Relaxed structures: MnSnSb2O8

Films of MnSnSb2O8 with (010) faces were cut to different thicknesses. Each has the bulk's composition, and bare surfaces. Indices refer to the conventional cell of the ordered crystal (Cmmm). The in-plane lattice was held at the bulk's, and all atoms relaxed.

The (010) surface of MnSnSb2O8 (Cmmm), 3.4 Å film, spin-polarized, not the ground state, relaxed in r2SCAN:
12
Lattice="6.3201 0 0 0 6.5798 0 0 0 15.6055" pbc="T T F"
O 0 0 6.52
O 3.16 0 6.555
Sb 1.547 0 7.803
Sb 4.773 0 7.803
O 1.433 2.052 7.803
O 4.887 2.052 7.803
Mn 0 3.29 7.803
Sn 3.16 3.29 7.803
O 1.433 4.527 7.803
O 4.887 4.527 7.803
O 0 0 9.086
O 3.16 0 9.051

The (010) surface of MnSnSb2O8 (Cmmm), 3.4 Å film, spin-polarized, not the ground state, relaxed in PBEsol:
12
Lattice="6.3551 0 0 0 6.5946 0 0 0 15.6055" pbc="T T F"
O 0 0 6.508
O 3.178 0 6.543
Sb 1.554 0 7.803
Sb 4.801 0 7.803
O 1.427 2.071 7.803
O 4.928 2.071 7.803
Mn 0 3.297 7.803
Sn 3.178 3.297 7.803
O 1.427 4.524 7.803
O 4.928 4.524 7.803
O 0 0 9.098
O 3.178 0 9.062

The (010) surface of MnSnSb2O8 (Cmmm), 6.8 Å film, spin-polarized, not the ground state, relaxed in r2SCAN:
24
Lattice="6.3201 0 0 0 6.5798 0 0 0 19.0174" pbc="T T F"
O 0 0 6.361
O 3.16 0 6.411
Sb 1.565 0 7.569
Sb 4.755 0 7.569
O 1.627 1.992 7.7
O 4.693 1.992 7.7
O 1.627 4.588 7.7
O 4.693 4.588 7.7
Mn 0 3.29 8.015
Sn 3.16 3.29 8.011
O 0 0 8.911
O 3.16 0 8.987
O 3.16 3.29 10.031
O 0 3.29 10.106
Mn 0 0 11.003
Sn 3.16 0 11.006
O 1.627 1.298 11.317
O 4.693 1.298 11.317
O 1.627 5.282 11.317
O 4.693 5.282 11.317
Sb 1.565 3.29 11.448
Sb 4.755 3.29 11.448
O 3.16 3.29 12.606
O 0 3.29 12.656

The (010) surface of MnSnSb2O8 (Cmmm), 6.8 Å film, spin-polarized, not the ground state, relaxed in PBEsol:
24
Lattice="6.3551 0 0 0 6.5946 0 0 0 19.0174" pbc="T T F"
O 0 0 6.362
O 3.178 0 6.423
Sb 1.564 0 7.585
Sb 4.791 0 7.585
O 1.589 2.026 7.711
O 4.766 2.026 7.711
O 1.589 4.569 7.711
O 4.766 4.569 7.711
Mn 0 3.297 7.997
Sn 3.178 3.297 8.003
O 0 0 8.959
O 3.178 0 8.99
O 3.178 3.297 10.027
O 0 3.297 10.059
Mn 0 0 11.02
Sn 3.178 0 11.015
O 1.589 1.271 11.306
O 4.766 1.271 11.306
O 1.589 5.323 11.306
O 4.766 5.323 11.306
Sb 1.564 3.297 11.433
Sb 4.791 3.297 11.433
O 3.178 3.297 12.594
O 0 3.297 12.656

The (010) surface of MnSnSb2O8 (Cmmm), 10.2 Å film, spin-polarized, not the ground state, relaxed in r2SCAN:
36
Lattice="6.3201 0 0 0 6.5798 0 0 0 22.4293" pbc="T T F"
O 0 0 6.46
O 3.16 0 6.508
Sb 1.567 0 7.676
Sb 4.753 0 7.676
O 1.622 2.002 7.688
O 4.698 2.002 7.688
O 1.622 4.578 7.688
O 4.698 4.578 7.688
Mn 0 3.29 7.823
Sn 3.16 3.29 7.906
O 0 0 9.009
O 3.16 0 9.091
O 0 3.29 9.935
O 3.16 3.29 9.942
Mn 0 0 11.215
Sn 3.16 0 11.215
O 1.616 1.346 11.215
O 4.704 1.346 11.215
Sb 1.543 3.29 11.215
Sb 4.777 3.29 11.215
O 1.616 5.234 11.215
O 4.704 5.234 11.215
O 0 3.29 12.494
O 3.16 3.29 12.488
O 3.16 0 13.338
O 0 0 13.421
Sn 3.16 3.29 14.524
Mn 0 3.29 14.606
O 1.622 2.002 14.741
O 4.698 2.002 14.741
O 1.622 4.578 14.741
O 4.698 4.578 14.741
Sb 1.567 0 14.754
Sb 4.753 0 14.754
O 3.16 0 15.921
O 0 0 15.969

The (010) surface of MnSnSb2O8 (Cmmm), 10.2 Å film, spin-polarized, not the ground state, relaxed in PBEsol:
36
Lattice="6.3551 0 0 0 6.5946 0 0 0 22.4293" pbc="T T F"
O 0 0 6.457
O 3.178 0 6.516
Sb 1.566 0 7.687
Sb 4.789 0 7.687
O 1.586 2.033 7.683
O 4.769 2.033 7.683
O 1.586 4.561 7.683
O 4.769 4.561 7.683
Mn 0 3.297 7.839
Sn 3.178 3.297 7.894
O 0 0 9.049
O 3.178 0 9.093
O 0 3.297 9.912
O 3.178 3.297 9.937
Mn 0 0 11.215
Sn 3.178 0 11.215
O 1.58 1.313 11.215
O 4.775 1.313 11.215
Sb 1.543 3.297 11.215
Sb 4.812 3.297 11.215
O 1.58 5.282 11.215
O 4.775 5.282 11.215
O 0 3.297 12.518
O 3.178 3.297 12.492
O 3.178 0 13.336
O 0 0 13.381
Sn 3.178 3.297 14.536
Mn 0 3.297 14.59
Sb 1.566 0 14.743
Sb 4.789 0 14.743
O 1.586 2.033 14.746
O 4.769 2.033 14.746
O 1.586 4.561 14.746
O 4.769 4.561 14.746
O 3.178 0 15.913
O 0 0 15.972
